Relaxed structures: ScNi2Cu4

In ScNi2Cu4, one Sc atom in 4 was replaced by Lu or Ta. All runs used one cell of 28 atoms, in which the atoms and the lattice relaxed.

ScNi2Cu4 (I4/mmm), relaxed in r2SCAN+SOC:
{"group": "I4/mmm", "cell": {"a": 6.101, "c": 4.719}, "sites": [["Cu", "8h", 0.1961, 0.1961, 0.5], ["Ni", "4d", 0, 0.5, 0.25], ["Sc", "2a", 0, 0, 0]]}

Lu substituting for Sc in ScNi2Cu4 (I4/mmm), 1 in 4, relaxed in r2SCAN:
{"group": "I4/mmm", "cell": {"a": 8.654, "c": 9.461}, "sites": [["Cu", "8i", 0, 0.3094, 0], ["Cu", "8j", 0, 0.3014, 0.5], ["Cu", "16n", 0, 0.1968, 0.251], ["Lu", "2a", 0, 0, 0], ["Ni", "16m", 0.2496, 0.2496, 0.125], ["Sc", "2b", 0, 0, 0.5], ["Sc", "4d", 0, 0.5, 0.25]]}

Lu substituting for Sc in ScNi2Cu4 (I4/mmm), 1 in 4, relaxed in PBEsol:
{"group": "I4/mmm", "cell": {"a": 8.618, "c": 9.422}, "sites": [["Cu", "8i", 0, 0.3093, 0], ["Cu", "8j", 0, 0.3011, 0.5], ["Cu", "16n", 0, 0.1971, 0.2509], ["Lu", "2a", 0, 0, 0], ["Ni", "16m", 0.2496, 0.2496, 0.125], ["Sc", "2b", 0, 0, 0.5], ["Sc", "4d", 0, 0.5, 0.25]]}

Lu substituting for Sc in ScNi2Cu4 (I4/mmm), 1 in 4, relaxed in r2SCAN+SOC:
{"group": "I4/mmm", "cell": {"a": 8.653, "c": 9.46}, "sites": [["Cu", "8i", 0, 0.3093, 0], ["Cu", "8j", 0, 0.3015, 0.5], ["Cu", "16n", 0, 0.1968, 0.251], ["Lu", "2a", 0, 0, 0], ["Ni", "16m", 0.2496, 0.2496, 0.125], ["Sc", "2b", 0, 0, 0.5], ["Sc", "4d", 0, 0.5, 0.25]]}

Ta substituting for Sc in ScNi2Cu4 (I4/mmm), 1 in 4, relaxed in r2SCAN:
{"group": "I4/mmm", "cell": {"a": 8.607, "c": 9.388}, "sites": [["Cu", "8i", 0, 0.2994, 0], ["Cu", "8j", 0, 0.3063, 0.5], ["Cu", "16n", 0, 0.1947, 0.2485], ["Ni", "16m", 0.25, 0.25, 0.3751], ["Sc", "2b", 0, 0, 0.5], ["Sc", "4d", 0, 0.5, 0.25], ["Ta", "2a", 0, 0, 0]]}

Ta substituting for Sc in ScNi2Cu4 (I4/mmm), 1 in 4, relaxed in PBEsol:
{"group": "I4/mmm", "cell": {"a": 8.573, "c": 9.353}, "sites": [["Cu", "8i", 0, 0.2999, 0], ["Cu", "8j", 0, 0.3056, 0.5], ["Cu", "16n", 0, 0.195, 0.2486], ["Ni", "16m", 0.2499, 0.2499, 0.1249], ["Sc", "2b", 0, 0, 0.5], ["Sc", "4d", 0, 0.5, 0.25], ["Ta", "2a", 0, 0, 0]]}

Ta substituting for Sc in ScNi2Cu4 (I4/mmm), 1 in 4, relaxed in r2SCAN+SOC:
{"group": "I4/mmm", "cell": {"a": 8.606, "c": 9.389}, "sites": [["Cu", "8i", 0, 0.2994, 0], ["Cu", "8j", 0, 0.3063, 0.5], ["Cu", "16n", 0, 0.1947, 0.2485], ["Ni", "16m", 0.25, 0.25, 0.1249], ["Sc", "2b", 0, 0, 0.5], ["Sc", "4d", 0, 0.5, 0.25], ["Ta", "2a", 0, 0, 0]]}
